TiTa2MoO6 (R3)

TiTa2MoO6 was derived from TiV2MoO6 (R3) by replacing V by Ta.

We optimised the atoms and lattice with plane-wave PBEsol in VASP, keeping the symmetry. We then ran r2SCAN (VASP) and MS-PBEl (VASP) on the result. For comparison we relaxed it with the machine-learned potential MACE-MPA-0.

Computing times, on virtual CPUs of a shared Intel Xeon server
Method | k-points | One run
PBEsol (VASP) | 8×8×8 | 4.3 min on 8 CPUs
r2SCAN (VASP) | 8×8×8 | 12 min on 8 CPUs
MS-PBEl (VASP) | 8×8×8 | 10 min on 8 CPUs
MACE-MPA-0 | n/a | under 1 s on 1 CPU
One run is the wall time to compute the 10-atom cell from scratch, at fixed geometry with those k-points, plus any analysis of its bands, orbitals and charges, which differs between methods.

A machine-learned potential finds that this structure, once disturbed, distorts and gains at least 47 meV per atom. PBEsol often misses the gap of magnetic compounds like this one. Optical values are for the mean permittivity over polarisations, from direct transitions, broadened by 0.1 eV or more, and lack excitons, local fields and phonons. They have a k-mesh of their own (12×12×12), which can leave them a few per cent off. Free electrons have Gaussian fillings of 0.2 eV here, and an assumed damping of 0.1 eV. In tests on known metals, the reflectance of orange or red light was typically 5 points off, but up to 30 in coloured ones such as copper and gold. Where d or f shells are partly filled, semilocal DFT can put their empty levels several eV too low, or make an insulator a metal, and the spectrum is then far off. In tests on known crystals, the index and extinction at 193 nm were typically 0.1 off, and at times 0.6. MS-PBEl is a meta-GGA “made simple”, meant for molecules on metals. The spins were started parallel, and another order may lie lower.

Trigonal, R3 (No. 146, hexagonal axes), with a = 4.893 Å, c = 15.848 Å
O 9b (0.3252, 0.3190, 0.0985), 9b (0.0043, 0.3365, 0.2717)
Ti 3a (0, 0, 0.0115)
Ta 3a (0, 0, 0.1898), 3a (0, 0, 0.6894)
Mo 3a (0, 0, 0.5143)

Property | Method and value
Formation energy (eV/atom) | PBEsol gives −2.309
Spin moment per atom (μB) | PBEsol gives 0.18, r2SCAN gives 0.20, MS-PBEl gives 0.20
Volume per atom (Å³) | PBEsol gives 10.95, MACE-MPA-0 gives 11.91
Reflectance at 589 nm (%) | PBEsol gives 43.4, r2SCAN gives 41.4
Refractive index at 589 nm | PBEsol gives 2.97, r2SCAN gives 3.13
Extinction coefficient at 193 nm | PBEsol gives 0.96, r2SCAN gives 0.79

It has no band gap in PBEsol, and the states at the Fermi level are mainly Ti d and Ta d. LDA in the program GPAW disagrees on the spin moment per atom, giving 0.00 μB.

At 0 K, MACE-MPA-0 finds almost no stiffness against one strain.